Relaxed structures: Cd4S3Se

Biaxial strain was applied to Cd4S3Se in the (001) plane. Positive strain is tensile. Indices refer to the conventional cell of the ordered crystal (Cm). On the hexagonal axes of the simpler crystal in which S and Se aren't told apart, (001) is of the type {10-11}. The atoms and the rest of the lattice relaxed, so that the only stress is the imposed one.

Cd4S3Se (Cm), -1.5% biaxial strain in the (001) plane, relaxed in PBE (VASP):
{"group": "Cm", "cell": {"a": 15.432, "b": 4.183, "c": 7.418, "beta": 117.09}, "sites": [["Cd", "2a", 0.0055, 0.5, 0.8383], ["Cd", "2a", 0.2443, 0.5, 0.4042], ["Cd", "2a", 0.2503, 0, 0.9257], ["Cd", "2a", 0.4999, 0.5, 0.3371], ["S", "2a", 0.0581, 0.5, 0.2214], ["S", "2a", 0.0638, 0, 0.7254], ["S", "2a", 0.3121, 0.5, 0.1478], ["Se", "2a", 0.3121, 0, 0.6462]]}

Cd4S3Se (Cm), -3% biaxial strain in the (001) plane, relaxed in PBE (VASP):
{"group": "Cm", "cell": {"a": 15.197, "b": 4.119, "c": 7.482, "beta": 116.22}, "sites": [["Cd", "2a", 0.0003, 0, 0.3396], ["Cd", "2a", 0.0055, 0.5, 0.8397], ["Cd", "2a", 0.2442, 0.5, 0.4051], ["Cd", "2a", 0.2506, 0, 0.927], ["S", "2a", 0.0578, 0.5, 0.2168], ["S", "2a", 0.0639, 0, 0.7214], ["S", "2a", 0.312, 0.5, 0.1493], ["Se", "2a", 0.3117, 0, 0.6472]]}

Cd4S3Se (Cm), -4.5% biaxial strain in the (001) plane, relaxed in PBE (VASP):
{"group": "Cm", "cell": {"a": 14.962, "b": 4.056, "c": 7.545, "beta": 115.33}, "sites": [["Cd", "2a", 0.0005, 0, 0.3426], ["Cd", "2a", 0.0056, 0.5, 0.8421], ["Cd", "2a", 0.2441, 0.5, 0.4055], ["Cd", "2a", 0.2507, 0, 0.9273], ["S", "2a", 0.0576, 0.5, 0.2132], ["S", "2a", 0.0641, 0, 0.7179], ["S", "2a", 0.3119, 0.5, 0.1499], ["Se", "2a", 0.3115, 0, 0.6476]]}

Cd4S3Se (Cm), -4.5% biaxial strain in the (001) plane, other dimensions held, relaxed in PBE (VASP):
{"group": "Cm", "cell": {"a": 14.962, "b": 4.056, "c": 7.282, "beta": 116.9}, "sites": [["Cd", "2a", 0, 0, 0.3394], ["Cd", "2a", 0.0065, 0.5, 0.8379], ["Cd", "2a", 0.2423, 0.5, 0.4041], ["Cd", "2a", 0.2521, 0, 0.9283], ["S", "2a", 0.0559, 0.5, 0.2158], ["S", "2a", 0.065, 0, 0.7227], ["S", "2a", 0.3119, 0.5, 0.1508], ["Se", "2a", 0.3123, 0, 0.647]]}
